Computed properties of In2AlBi3 (P3m1)

This crystal was derived from In2AlSb3 (P3m1; itself made from InSb by substitution) by replacing Sb by Bi.

Structure relaxed by PBEsol in a DFT program. Relaxed separately: the machine-learned potential SevenNet-0.

Computing times, on virtual CPUs of a shared Intel Xeon (Granite Rapids) server
Method | k-points | One run
PBEsol | 10×10×4 | 2.3 min on 1 CPU
r2SCAN | 10×10×4 | 2.7 min on 1 CPU
SevenNet-0 | n/a | under 1 s on 1 CPU
One run is the wall time to compute the 6-atom cell from scratch, at fixed geometry with those k-points, plus any analysis of its bands, orbitals and charges, which differs between methods.

The density of states is a broadened average over interpolated bands, and can be 20% or more from the value at the Fermi level itself. The orbitals' densities at the program's own Fermi level add up to more than the PBEsol density of states. Two such values in three are over 10% too low, and some by half.

data_In2AlBi3
_symmetry_space_group_name_H-M 'P3m1'
_symmetry_Int_Tables_number 156
_cell_length_a 4.666
_cell_length_b 4.666
_cell_length_c 11.428
_cell_angle_alpha 90
_cell_angle_beta 90
_cell_angle_gamma 120
loop_
_atom_site_label
_atom_site_fract_x
_atom_site_fract_y
_atom_site_fract_z
Al1 0.3333 0.6667 0.3319
In1 0 0 0.0061
In2 0.6667 0.3333 0.6625
Bi1 0 0 0.2611
Bi2 0.3333 0.6667 0.5725
Bi3 0.6667 0.3333 0.9159

Property | PBEsol | SevenNet-0
Formation energy (eV/atom) | 0.082 | 0.039
Volume per atom (Å³) | 35.90 | 38.14
Bulk modulus (GPa) | n/a | 31
Density of states at E_F (states/eV per atom) | 0.07 | n/a

It has no band gap in PBEsol.

At 0 K, SevenNet-0 finds no imaginary vibration in a supercell of 24 atoms. In PBEsol it is unstable against its elements.